Relaxed structures: ScIn2AlN4

In ScIn2AlN4, one Al atom in 4 was replaced by Ge or Pb. All runs used one cell of 32 atoms, in which the atoms and the lattice relaxed.

ScIn2AlN4 (R3m), relaxed in r2SCAN:
{"group": "R3m", "cell": {"a": 3.167, "c": 31.002}, "sites": [["Al", "3a", 0, 0, 0.7514], ["In", "3a", 0, 0, 0.0035], ["In", "3a", 0, 0, 0.2482], ["N", "3a", 0, 0, 0.1212], ["N", "3a", 0, 0, 0.3828], ["N", "3a", 0, 0, 0.6261], ["N", "3a", 0, 0, 0.8706], ["Sc", "3a", 0, 0, 0.4962]]}

ScIn2AlN4 (R3m), relaxed in r2SCAN+rVV10:
{"group": "R3m", "cell": {"a": 3.16, "c": 30.935}, "sites": [["Al", "3a", 0, 0, 0.7514], ["In", "3a", 0, 0, 0.0035], ["In", "3a", 0, 0, 0.2482], ["N", "3a", 0, 0, 0.1212], ["N", "3a", 0, 0, 0.3828], ["N", "3a", 0, 0, 0.6261], ["N", "3a", 0, 0, 0.8706], ["Sc", "3a", 0, 0, 0.4963]]}

Ge substituting for Al in ScIn2AlN4 (R3m), 1 in 4, relaxed in r2SCAN:
{"group": "R3m", "cell": {"a": 6.364, "c": 31.159}, "sites": [["Al", "9b", 0.1669, 0.3338, 0.5819], ["Ge", "3a", 0, 0, 0.2485], ["In", "3a", 0, 0, 0.7518], ["In", "3a", 0, 0, 0.9977], ["In", "9b", 0.0002, 0.5001, 0.7517], ["In", "9b", 0.1672, 0.3343, 0.3302], ["N", "3a", 0, 0, 0.1296], ["N", "3a", 0, 0, 0.3736], ["N", "3a", 0, 0, 0.6175], ["N", "3a", 0, 0, 0.8786], ["N", "9b", 0.0001, 0.5001, 0.1293], ["N", "9b", 0.0017, 0.5009, 0.3744], ["N", "9b", 0.0055, 0.5028, 0.6175], ["N", "9b", 0.1697, 0.3395, 0.2118], ["Sc", "3a", 0, 0, 0.5025], ["Sc", "9b", 0.0013, 0.5007, 0.5033]]}

Ge substituting for Al in ScIn2AlN4 (R3m), 1 in 4, relaxed in PBEsol:
{"group": "R3m", "cell": {"a": 6.345, "c": 31.085}, "sites": [["Al", "9b", 0.167, 0.334, 0.0817], ["Ge", "3a", 0, 0, 0.7482], ["In", "3a", 0, 0, 0.2521], ["In", "3a", 0, 0, 0.4978], ["In", "9b", 0.0001, 0.5, 0.252], ["In", "9b", 0.1672, 0.3344, 0.8302], ["N", "3a", 0, 0, 0.117], ["N", "3a", 0, 0, 0.3784], ["N", "3a", 0, 0, 0.63], ["N", "3a", 0, 0, 0.8738], ["N", "9b", 0.0003, 0.5002, 0.6299], ["N", "9b", 0.0017, 0.5008, 0.8744], ["N", "9b", 0.003, 0.5015, 0.117], ["N", "9b", 0.1686, 0.3372, 0.7117], ["Sc", "3a", 0, 0, 0.0027], ["Sc", "9b", 0.0015, 0.5007, 0.0032]]}

Ge substituting for Al in ScIn2AlN4 (R3m), 1 in 4, relaxed in r2SCAN+rVV10:
{"group": "R3m", "cell": {"a": 6.349, "c": 31.087}, "sites": [["Al", "9b", 0.167, 0.3339, 0.5819], ["Ge", "3a", 0, 0, 0.2484], ["In", "3a", 0, 0, 0.7517], ["In", "3a", 0, 0, 0.9978], ["In", "9b", 0.0002, 0.5001, 0.7517], ["In", "9b", 0.1671, 0.3342, 0.3302], ["N", "3a", 0, 0, 0.1296], ["N", "3a", 0, 0, 0.3736], ["N", "3a", 0, 0, 0.6175], ["N", "3a", 0, 0, 0.8786], ["N", "9b", 0.0001, 0.5, 0.1293], ["N", "9b", 0.0017, 0.5008, 0.3744], ["N", "9b", 0.0054, 0.5027, 0.6176], ["N", "9b", 0.1696, 0.3391, 0.2118], ["Sc", "3a", 0, 0, 0.5025], ["Sc", "9b", 0.0013, 0.5007, 0.5032]]}

Pb substituting for Al in ScIn2AlN4 (R3m), 1 in 4, relaxed in r2SCAN:
{"group": "R3m", "cell": {"a": 6.446, "c": 31.334}, "sites": [["Al", "9b", 0.003, 0.5015, 0.2482], ["In", "3a", 0, 0, 0.7515], ["In", "3a", 0, 0, 0.9989], ["In", "9b", 0.0004, 0.5002, 0.7517], ["In", "9b", 0.1684, 0.3368, 0.3312], ["N", "3a", 0, 0, 0.1302], ["N", "3a", 0, 0, 0.3732], ["N", "3a", 0, 0, 0.6186], ["N", "3a", 0, 0, 0.8771], ["N", "9b", 0.0016, 0.5008, 0.3753], ["N", "9b", 0.0267, 0.5134, 0.6199], ["N", "9b", 0.1679, 0.3359, 0.4618], ["N", "9b", 0.1799, 0.3599, 0.21], ["Pb", "3a", 0, 0, 0.2489], ["Sc", "3a", 0, 0, 0.501], ["Sc", "9b", 0.0045, 0.5022, 0.5022]]}

Pb substituting for Al in ScIn2AlN4 (R3m), 1 in 4, relaxed in PBEsol:
{"group": "R3m", "cell": {"a": 6.43, "c": 31.242}, "sites": [["Al", "9b", 0.0028, 0.5014, 0.748], ["In", "3a", 0, 0, 0.2518], ["In", "3a", 0, 0, 0.4991], ["In", "9b", 0.0004, 0.5002, 0.2519], ["In", "9b", 0.1684, 0.3369, 0.8311], ["N", "3a", 0, 0, 0.1181], ["N", "3a", 0, 0, 0.3769], ["N", "3a", 0, 0, 0.6305], ["N", "3a", 0, 0, 0.8734], ["N", "9b", 0.0018, 0.5009, 0.8754], ["N", "9b", 0.027, 0.5135, 0.1197], ["N", "9b", 0.168, 0.336, 0.9622], ["N", "9b", 0.1795, 0.359, 0.7096], ["Pb", "3a", 0, 0, 0.7488], ["Sc", "3a", 0, 0, 0.0008], ["Sc", "9b", 0.0043, 0.5022, 0.0023]]}

Pb substituting for Al in ScIn2AlN4 (R3m), 1 in 4, relaxed in r2SCAN+rVV10:
{"group": "R3m", "cell": {"a": 6.431, "c": 31.258}, "sites": [["Al", "9b", 0.0028, 0.5014, 0.7482], ["In", "3a", 0, 0, 0.2515], ["In", "3a", 0, 0, 0.499], ["In", "9b", 0.0004, 0.5002, 0.2516], ["In", "9b", 0.1684, 0.3367, 0.8311], ["N", "3a", 0, 0, 0.1186], ["N", "3a", 0, 0, 0.3773], ["N", "3a", 0, 0, 0.6301], ["N", "3a", 0, 0, 0.8732], ["N", "9b", 0.0017, 0.5008, 0.8752], ["N", "9b", 0.0265, 0.5133, 0.12], ["N", "9b", 0.168, 0.3359, 0.9617], ["N", "9b", 0.1799, 0.3597, 0.71], ["Pb", "3a", 0, 0, 0.7489], ["Sc", "3a", 0, 0, 0.0009], ["Sc", "9b", 0.0043, 0.5021, 0.0023]]}
